Relaxed structures: Ti2WB2

In Ti2WB2, every B atom was replaced by C, Al or P. Each began in the structure of Ti2WB2, and the atoms and the lattice relaxed within its symmetry.

Ti2WB2 (P4/mbm), relaxed in PBEsol (our DFT code):
{"group": "P4/mbm", "cell": {"a": 5.984, "c": 3.147}, "sites": [["B", "4h", 0.1077, 0.3923, 0.5], ["Ti", "4g", 0.1811, 0.6811, 0], ["W", "2b", 0, 0, 0.5]]}

Ti2WB2 (P4/mbm), relaxed in vdW-DF2 (VASP):
{"group": "P4/mbm", "cell": {"a": 6.105, "c": 3.239}, "sites": [["B", "4h", 0.104, 0.396, 0.5], ["Ti", "4g", 0.1824, 0.6824, 0], ["W", "2b", 0, 0, 0.5]]}

Ti2WB2 (P4/mbm), relaxed in HSE06 (our DFT code):
{"group": "P4/mbm", "cell": {"a": 6.001, "c": 3.162}, "sites": [["B", "4h", 0.1078, 0.3922, 0.5], ["Ti", "4g", 0.1815, 0.6815, 0], ["W", "2b", 0, 0, 0.5]]}

Ti2WB2 (P4/mbm), relaxed in HSE12s (our DFT code):
{"group": "P4/mbm", "cell": {"a": 5.994, "c": 3.16}, "sites": [["B", "4h", 0.1078, 0.3922, 0.5], ["Ti", "4g", 0.1815, 0.6815, 0], ["W", "2b", 0, 0, 0.5]]}

Ti2WC2 (P4/mbm), relaxed in vdW-DF2 (VASP):
{"group": "P4/mbm", "cell": {"a": 6.02, "c": 3.203}, "sites": [["C", "4h", 0.1569, 0.3431, 0.5], ["Ti", "4g", 0.159, 0.659, 0], ["W", "2b", 0, 0, 0.5]]}

Ti2WC2 (P4/mbm), relaxed in r2SCAN (our DFT code):
{"group": "P4/mbm", "cell": {"a": 5.765, "c": 3.176}, "sites": [["C", "4h", 0.1104, 0.3896, 0.5], ["Ti", "4g", 0.1739, 0.6739, 0], ["W", "2b", 0, 0, 0.5]]}

Ti2WC2 (P4/mbm), relaxed in HSE12s (our DFT code):
{"group": "P4/mbm", "cell": {"a": 5.724, "c": 3.16}, "sites": [["C", "4h", 0.1062, 0.3938, 0.5], ["Ti", "4g", 0.1748, 0.6748, 0], ["W", "2b", 0, 0, 0.5]]}

Ti2WAl2 (P4/mbm), relaxed in vdW-DF2 (VASP):
{"group": "P4/mbm", "cell": {"a": 6.95, "c": 3.47}, "sites": [["Al", "4h", 0.1282, 0.3718, 0.5], ["Ti", "4g", 0.1751, 0.6751, 0], ["W", "2b", 0, 0, 0.5]]}

Ti2WAl2 (P4/mbm), relaxed in r2SCAN (our DFT code):
{"group": "P4/mbm", "cell": {"a": 6.852, "c": 3.399}, "sites": [["Al", "4h", 0.1287, 0.3713, 0.5], ["Ti", "4g", 0.1746, 0.6746, 0], ["W", "2b", 0, 0, 0.5]]}

Ti2WAl2 (P4/mbm), relaxed in HSE12s (our DFT code):
{"group": "P4/mbm", "cell": {"a": 6.794, "c": 3.42}, "sites": [["Al", "4h", 0.1291, 0.3709, 0.5], ["Ti", "4g", 0.1746, 0.6746, 0], ["W", "2b", 0, 0, 0.5]]}

Ti2WP2 (P4/mbm), relaxed in vdW-DF2 (VASP):
{"group": "P4/mbm", "cell": {"a": 6.643, "c": 3.463}, "sites": [["P", "4h", 0.1489, 0.3511, 0.5], ["Ti", "4g", 0.1533, 0.6533, 0], ["W", "2b", 0, 0, 0.5]]}

Ti2WP2 (P4/mbm), relaxed in HSE06 (our DFT code):
{"group": "P4/mbm", "cell": {"a": 6.368, "c": 3.417}, "sites": [["P", "4h", 0.1398, 0.3602, 0.5], ["Ti", "4g", 0.1589, 0.6589, 0], ["W", "2b", 0, 0, 0.5]]}

Ti2WP2 (P4/mbm), relaxed in HSE12s (our DFT code):
{"group": "P4/mbm", "cell": {"a": 6.355, "c": 3.41}, "sites": [["P", "4h", 0.1394, 0.3606, 0.5], ["Ti", "4g", 0.1589, 0.6589, 0], ["W", "2b", 0, 0, 0.5]]}

Ti2WP2 (P4/mbm), held on the lattice of Ti2WB2, relaxed in PBEsol (our DFT code):
{"group": "P4/mbm", "cell": {"a": 5.984, "c": 3.147}, "sites": [["P", "4h", 0.131, 0.369, 0.5], ["Ti", "4g", 0.1665, 0.6665, 0], ["W", "2b", 0, 0, 0.5]]}

Ti2WP2 (P4/mbm), held on the lattice of Ti2WB2, relaxed in vdW-DF2 (VASP):
{"group": "P4/mbm", "cell": {"a": 6.105, "c": 3.239}, "sites": [["P", "4h", 0.1322, 0.3678, 0.5], ["Ti", "4g", 0.1652, 0.6652, 0], ["W", "2b", 0, 0, 0.5]]}

Ti2WP2 (P4/mbm), held on the lattice of Ti2WB2, relaxed in r2SCAN (our DFT code):
{"group": "P4/mbm", "cell": {"a": 6.017, "c": 3.172}, "sites": [["P", "4h", 0.131, 0.369, 0.5], ["Ti", "4g", 0.1664, 0.6664, 0], ["W", "2b", 0, 0, 0.5]]}

Ti2WP2 (P4/mbm), held on the lattice of Ti2WB2, relaxed in HSE12s (our DFT code):
{"group": "P4/mbm", "cell": {"a": 5.994, "c": 3.16}, "sites": [["P", "4h", 0.1313, 0.3687, 0.5], ["Ti", "4g", 0.166, 0.666, 0], ["W", "2b", 0, 0, 0.5]]}
